Computed properties of Rh2CdMg3 (Cmmm)

This crystal was modelled from Rh2AgZn3 (Cmmm) by replacing Ag by Cd, then replacing Zn by Mg.

How was it computed?
Structure relaxed by r2SCAN in a DFT program. Relaxed separately: PBEsol and r2SCAN+D3(BJ).

Computing times, on virtual CPUs of a shared AMD EPYC server
Method | k-points | One run
r2SCAN | 10×10×11 | 1.9 min on 1 CPU
PBEsol | 10×10×11 | 60 s on 1 CPU
r2SCAN+D3(BJ) | 10×10×11 | 50 s on 1 CPU
PBEsol+DMFT (w2dynamics) | 10×8×8 | not given
One run is the wall time to compute the 6-atom cell from scratch, at fixed geometry with those k-points, plus any analysis of its bands, orbitals and charges, which differs between methods. DMFT's k-points and times are for primitive cells, which can have fewer atoms, and one run covers its bands and all the iterations of its loop.

The density of states is a broadened average over interpolated bands, and can be 20% or more from the value at the Fermi level itself.

What does the calculation predict?
Property | r2SCAN | PBEsol | r2SCAN+D3(BJ)
Formation energy (eV/atom) | −0.383 | −0.333 | −0.403
Volume per atom (Å³) | 16.25 | 16.07 | 15.88
Density of states at E_F (states/eV per atom) | 0.40 | 0.43 | 0.40
Highest phonon at Γ (cm⁻¹) | 316 | 315 | n/a

It has no band gap in r2SCAN. The machine-learned potential PET-MAD-S 1.6 has no result, as it relaxes the parent to another structure. Dynamical mean-field theory (PBEsol+DMFT in w2dynamics; U = 4.5 eV and J = 0.67 eV on Rh d) describes the paramagnet at 600 K. Such results depend on U and J. The paramagnet is a Fermi liquid. It has a mass enhancement of 1.1 and no large unscreened d moment.

What is known of its stability?
At 0 K, r2SCAN finds no imaginary vibration at the zone centre, though PBEsol finds almost no stiffness against one strain.

Where are the atoms?
The crystal is orthorhombic, Cmmm (No. 65), with a = 4.489 Å, b = 13.399 Å, c = 3.242 Å. Its sites are Mg 2c (0, 1/2, 1/2), 4j (0, 0.1817, 1/2); Rh 4i (0, 0.3422, 0); Cd 2a (0, 0, 0).